Relaxed structures: ScAlO3

One point defect at a time was put into ScAlO3: Sc vacancy; Al vacancy. The perfect cell has 40 atoms. Its lattice was held, and the atoms relaxed.

A neutral Sc vacancy in ScAlO3 (R3c), 40-atom cell, spin-polarized, relaxed in PBE (VASP):
{"group": "R3", "cell": {"a": 10.223, "c": 13.325}, "sites": [["Al", "3a", 0, 0, 0.336], ["Al", "3a", 0, 0, 0.852], ["Al", "9b", 0.0011, 0.5001, 0.3502], ["Al", "9b", 0.0071, 0.5003, 0.8518], ["O", "9b", 0.0035, 0.3059, 0.0902], ["O", "9b", 0.0058, 0.6972, 0.5868], ["O", "9b", 0.0083, 0.1977, 0.5873], ["O", "9b", 0.0106, 0.7906, 0.0875], ["O", "9b", 0.0221, 0.8642, 0.7542], ["O", "9b", 0.0269, 0.1688, 0.2635], ["O", "9b", 0.1724, 0.1386, 0.4225], ["O", "9b", 0.1749, 0.0341, 0.9218], ["Sc", "3a", 0, 0, 0.6329], ["Sc", "9b", 0.0027, 0.4998, 0.6326], ["Sc", "9b", 0.0034, 0.5032, 0.133]]}
